Relaxed structures: La2O3

In strained La2O3, one O atom in 18 (6-fold site) was replaced by N or F. All runs used one cell of 30 atoms, in which the atoms and the lattice normal to the strained plane relaxed.

N substituting for O (6-fold site) in La2O3 (P-3m1), under +1% of biaxial strain in the (0001) plane, 1 in 18, spin-polarized, relaxed in PBE (VASP):
{"group": "P-31m", "cell": {"a": 6.888, "c": 12.27}, "sites": [["La", "6k", 0, 0.3329, 0.3769], ["La", "6k", 0, 0.3375, 0.8755], ["N", "1a", 0, 0, 0], ["O", "1b", 0, 0, 0.5], ["O", "2c", "1/3", "2/3", 0], ["O", "2d", "1/3", "2/3", 0.5], ["O", "6k", 0, 0.3311, 0.1778], ["O", "6k", 0, 0.3346, 0.6759]]}

F substituting for O (6-fold site) in La2O3 (P-3m1), under +1% of biaxial strain in the (0001) plane, 1 in 18, spin-polarized, relaxed in PBE (VASP):
{"group": "P-31m", "cell": {"a": 6.888, "c": 12.23}, "sites": [["F", "1a", 0, 0, 0], ["La", "6k", 0, 0.3327, 0.3766], ["La", "6k", 0, 0.3473, 0.8731], ["O", "1b", 0, 0, 0.5], ["O", "2c", "1/3", "2/3", 0], ["O", "2d", "1/3", "2/3", 0.5], ["O", "6k", 0, 0.3214, 0.1735], ["O", "6k", 0, 0.3347, 0.6766]]}
